TaCo2As12 (C2/c)

The starting structure is that of NbMn2P12 (C2/c), with Mn replaced by Co, P replaced by As, and Nb replaced by Ta.

Method
VASP relaxed the atoms and the lattice in PBE, with PBE PAW potentials (Co, As, Ta_pv), a 520 eV cutoff, Gaussian smearing of 0.1 eV and 5×5×3 k-points along the computed cell's own vectors. The spins are collinear and spin–orbit coupling is left out, so no moment has an orbital part. An atom's moment is the part within a sphere round it, so the atoms' moments needn't add up to the cell's.

Computing times, on virtual CPUs of a shared Intel Xeon server
Method | k-points | Work | Runs | Total CPU time
PBE (VASP) | 5×5×3 | 1 cell of 30 atoms, relaxed | 4 | 8.2 h
A total includes any relaxation, mostly from another method's geometry, and further runs for band edges, spin states, other properties or references, whose cells and meshes can differ.

The PBE formation energy is against the pure elements, each relaxed by the same method, and has no fitted corrections. In a test on known compounds, such values lay typically 0.05 eV per atom from measured enthalpies, and over 0.18 in one case of ten. It doesn't show whether the crystal is stable against other compounds.

Results
Property | Method and value
Net spin moment of the 30-atom cell | PBE gives 0.00 μB
Formation energy | PBE gives −0.167 eV/atom
Volume | PBE gives 18.55 Å³ per atom

In PBE the state given has no atom with a moment of 0.1 μB or more, and no gap or one of under 0.1 eV. Its spins started with sizes of 2.5 μB on Co. The crystal was first relaxed from a start with parallel spins, and two other patterns of signs were then tried at that geometry. Both ended with much the same moments as the first. An order that wasn't tried may lie lower. The relaxation kept the symmetry of the atoms and their starting spins. Any distortions of under 0.02 Å were then averaged out.

Structure
The crystal is monoclinic (C2/c). Its 30-atom cell in fractional coordinates:
a, b, c = 9.412, 9.412, 11.424 Å; α, β, γ = 115.12°, 115.12°, 37.97°
Co 0.986 0.349 0.5446
Co 0.651 0.014 0.9554
Co 0.014 0.651 0.4554
Co 0.349 0.986 0.0446
As 0.9533 0.5993 0.9226
As 0.4007 0.0467 0.5774
As 0.0467 0.4007 0.0774
As 0.5993 0.9533 0.4226
As 0.3068 0.565 0.8249
As 0.435 0.6932 0.6751
As 0.3217 0.972 0.2368
As 0.028 0.6783 0.2632
As 0.6783 0.028 0.7632
As 0.972 0.3217 0.7368
As 0.9324 0.0048 0.0793
As 0.9952 0.0676 0.4207
As 0.0676 0.9952 0.9207
As 0.0048 0.9324 0.5793
As 0.4315 0.3501 0.5055
As 0.6499 0.5685 0.9945
As 0.5685 0.6499 0.4945
As 0.3501 0.4315 0.0055
As 0.6212 0.9976 0.1421
As 0.0024 0.3788 0.3579
As 0.3788 0.0024 0.8579
As 0.9976 0.6212 0.6421
As 0.565 0.3068 0.3249
As 0.6932 0.435 0.1751
Ta 0.7017 0.2983 0.75
Ta 0.2983 0.7017 0.25

Spin moments in μB, in the same order of atoms:
PBE: 0.00 0.00 0.00 0.00 0.00 0.00 0.00 0.00 0.00 0.00 0.00 0.00 0.00 0.00 0.00 0.00 0.00 0.00 0.00 0.00 0.00 0.00 0.00 0.00 0.00 0.00 0.00 0.00 0.00 0.00